Relaxed structures: TaNi2P2

Films of TaNi2P2 were cut with (11-20) or (10-11) faces. Each has the bulk's composition, and bare surfaces. Indices refer to the conventional cell of the ordered crystal (P-3m1). The in-plane lattice was held at the bulk's, and all atoms relaxed.

The (11-20) surface of TaNi2P2 (P-3m1), 14.6 Å film, relaxed in r2SCAN:
40
Lattice="5.7558 0 0 0 6.3485 0 0 0 25.7863" pbc="T T F"
P 1.389 1.161 6.346
P 4.367 5.187 6.346
Ni 3.644 0.888 6.66
Ni 2.112 5.461 6.66
Ta 0 3.174 6.807
Ta 0 0 8.239
Ni 2.04 2.05 8.302
P 4.249 2.128 8.304
P 1.506 4.22 8.304
Ni 3.716 4.299 8.302
Ni 3.753 1.057 10.102
Ni 2.003 5.291 10.102
P 1.496 1.061 10.162
Ta 0 3.174 10.161
P 4.26 5.287 10.162
Ta 0 0 11.922
Ni 1.967 2.124 11.995
P 4.239 2.111 11.958
P 1.517 4.238 11.958
Ni 3.789 4.225 11.995
P 1.517 1.064 13.828
Ni 3.789 1.05 13.791
Ni 1.967 5.298 13.791
P 4.239 5.285 13.828
Ta 0 3.174 13.864
Ta 0 0 15.626
P 4.26 2.113 15.625
P 1.496 4.235 15.625
Ni 2.003 2.117 15.684
Ni 3.753 4.231 15.684
P 1.506 1.046 17.482
Ni 3.716 1.125 17.484
Ta 0 3.174 17.547
Ni 2.04 5.224 17.484
P 4.249 5.303 17.482
Ta 0 0 18.979
Ni 2.112 2.286 19.127
Ni 3.644 4.062 19.127
P 4.367 2.013 19.44
P 1.389 4.336 19.44

The (11-20) surface of TaNi2P2 (P-3m1), 14.6 Å film, relaxed in PBEsol:
40
Lattice="5.7215 0 0 0 6.3275 0 0 0 25.7863" pbc="T T F"
P 1.375 1.149 6.365
P 4.347 5.179 6.365
Ni 3.628 0.893 6.674
Ni 2.094 5.434 6.674
Ta 0 3.164 6.816
Ta 0 0 8.271
Ni 2.019 2.037 8.315
P 4.22 2.126 8.323
P 1.501 4.201 8.323
Ni 3.702 4.291 8.315
Ni 3.733 1.053 10.115
Ni 1.989 5.274 10.115
P 1.486 1.056 10.171
Ta 0 3.164 10.167
P 4.236 5.271 10.171
Ta 0 0 11.934
Ni 1.955 2.117 11.996
P 4.214 2.103 11.963
P 1.507 4.224 11.963
Ni 3.767 4.21 11.996
Ni 3.767 1.047 13.79
P 1.507 1.061 13.824
Ni 1.955 5.281 13.79
P 4.214 5.267 13.824
Ta 0 3.164 13.852
Ta 0 0 15.619
P 4.236 2.107 15.615
P 1.486 4.22 15.615
Ni 1.989 2.11 15.672
Ni 3.733 4.217 15.672
P 1.501 1.038 17.463
Ni 3.702 1.127 17.471
Ta 0 3.164 17.516
Ni 2.019 5.201 17.471
P 4.22 5.29 17.463
Ta 0 0 18.97
Ni 2.094 2.27 19.113
Ni 3.628 4.057 19.113
P 4.347 2.015 19.421
P 1.375 4.312 19.421

The (10-11) surface of TaNi2P2 (P-3m1), 13.8 Å film, relaxed in r2SCAN:
25
Lattice="3.6653 0 0 -1.8327 6.573 0 0 0 25.8554" pbc="T T F"
P 0 0.032 7.033
Ni 0 5.583 6.965
P 0 3.444 7.473
Ta 1.833 1.685 7.646
Ni 1.833 4.441 8.165
Ni 0 0.239 9.268
P 1.833 1.254 9.986
Ta 0 3.125 10.093
P 1.833 4.894 10.338
Ni 0 5.84 11.038
Ni 1.833 1.868 12.035
P 0 2.791 12.721
Ta 1.833 4.617 12.928
P 0 6.443 13.135
Ni 0 0.794 13.821
Ni 0 3.394 14.818
P 1.833 4.341 15.517
Ta 0 6.11 15.762
P 0 1.408 15.869
Ni 1.833 2.422 16.588
Ni 1.833 4.793 17.69
Ta 0 0.977 18.209
P 0 5.791 18.382
P 1.833 2.63 18.823
Ni 0 3.651 18.89

The (10-11) surface of TaNi2P2 (P-3m1), 13.8 Å film, relaxed in PBEsol:
25
Lattice="3.6532 0 0 -1.8266 6.538 0 0 0 25.8554" pbc="T T F"
P 0 0.044 7.042
Ni 0 5.564 7.018
P 0 3.424 7.482
Ta 1.827 1.68 7.671
Ni 1.827 4.409 8.188
Ni 0 0.228 9.272
P 1.827 1.226 10.006
Ta 0 3.087 10.098
P 1.827 4.852 10.349
Ni 0 5.787 11.049
Ni 1.827 1.86 12.04
P 0 2.777 12.722
Ta 1.827 4.593 12.928
P 0 6.408 13.133
Ni 0 0.788 13.815
Ni 0 3.398 14.806
P 1.827 4.333 15.506
P 0 1.421 15.849
Ta 0 6.098 15.757
Ni 1.827 2.419 16.583
Ni 1.827 4.776 17.668
Ta 0 0.967 18.184
P 0 5.762 18.373
P 1.827 2.604 18.813
Ni 0 3.622 18.838
